HfIrNiSi2 (Cccm)

HfIrNiSi2 was built from HfCoNiSi2 (Cccm; itself made from Co2HfSi2 by substitution) by replacing Co by Ir.

How was it computed?
r2SCAN: meta-GGA DFT (VASP), gave the structure
SevenNet-l3i5: machine-learned potential, relaxed for itself

Computing times, on virtual CPUs of a shared Intel Xeon server
Method | k-points | One run
r2SCAN (VASP) | 7×7×6 | not given
r2SCAN (GPAW) | 7×7×6 | 12 min on 8 CPUs
SCAN (VASP) | 7×7×6 | not given
SevenNet-l3i5 | n/a | under 1 s on 1 CPU
One run is the wall time to compute the 10-atom cell from scratch, at fixed geometry with those k-points, plus any analysis of its bands, orbitals and charges, which differs between methods.

The properties listed below are for a state with no moment on Ni. The density of states is a broadened average over interpolated bands, and can be 20% or more from the value at the Fermi level itself.

What does the calculation predict?
Formation energy (eV/atom): r2SCAN gives −0.834, SevenNet-l3i5 gives −0.832
Volume per atom (Å³): r2SCAN gives 14.35, SevenNet-l3i5 gives 14.71
Bulk modulus (GPa): SevenNet-l3i5 gives 198
Density of states at E_F (states/eV per atom): r2SCAN gives 0.38

It has no band gap in r2SCAN, and the states at the Fermi level are mainly Ni d, Ir d and Hf d.

What is known of its stability?
At 0 K, SevenNet-l3i5 finds no imaginary vibration in a supercell of 80 atoms.

Where are the atoms?
The crystal is orthorhombic (Cccm). Its primitive cell in extended XYZ format, in Å:
10
Lattice="-3.0271 -4.6683 0 5.5638 -0.0239 0 0 0 5.511" pbc="T T T"
Si -0.471 -1.865 0
Si 3.008 -2.827 0
Si 0.718 -4.065 2.756
Si 1.819 -0.627 2.756
Ir 0 0 4.133
Ir 0 0 1.378
Ni 1.268 -2.346 4.133
Ni 1.268 -2.346 1.378
Hf 2.782 -0.012 0
Hf -1.514 -2.334 2.756